Computed properties of In2B3N5 (Fmm2)

This crystal was modelled from Al2B3N5 (Fmm2; itself made from BN by substitution) by replacing Al by In.

How was it computed?
VASP relaxed the cell in rev-vdW-DF2, with PBE PAW potentials (B, N, In_d), a 520 eV cutoff, Gaussian smearing of 0.1 eV. That geometry also served for the hybrid HSE06@PBE (GPAW) and r2SCAN+rVV10 (VASP).

Computing times, on virtual CPUs of a shared server
Method | k-points | One run
rev-vdW-DF2 (VASP) | 8×8×8 | not given
r2SCAN+rVV10 (VASP) | 8×8×8 | not given
HSE06@PBE (GPAW) | 4×4×4 | 12 min on 4 CPUs
One run is the wall time to compute the 10-atom cell from scratch, at fixed geometry with those k-points, plus any analysis of its bands, orbitals and charges, which differs between methods.

A machine-learned potential finds that this structure, once disturbed, distorts and gains at least 112 meV per atom.

Where are the atoms?
The crystal is orthorhombic (Fmm2). Its primitive cell in fractional coordinates:
a, b, c = 4.065, 4.065, 7.574 Å; α, β, γ = 102.38°, 77.62°, 78.39°
B 0.8289 0.1711 0
B 0.588 0.412 0.3956
B 0.9836 0.0164 0.6044
N 0.8034 0.1966 0.8067
N 0.0988 0.9012 0
N 0.6101 0.3899 0.1933
N 0.8352 0.1648 0.4606
N 0.2957 0.7043 0.5394
In 0.4273 0.5727 0.7683
In 0.1956 0.8044 0.2317

In has 3 N at 1.98 to 2.06 Å; B has 3 N at 1.39 to 1.53 Å.

What does the calculation predict?
Property | Method and value
Band gap (eV) | rev-vdW-DF2 gives 1.87, HSE06@PBE gives 2.95, r2SCAN+rVV10 gives 2.25
Formation energy (eV/atom) | rev-vdW-DF2 gives −0.398
Volume per atom (Å³) | rev-vdW-DF2 gives 11.53
Harmonic-mean electron mass (m_e) | rev-vdW-DF2 gives 0.558

In rev-vdW-DF2 the gap is indirect; the valence edge is mainly N p; the conduction edge is mainly N s, N p and In s.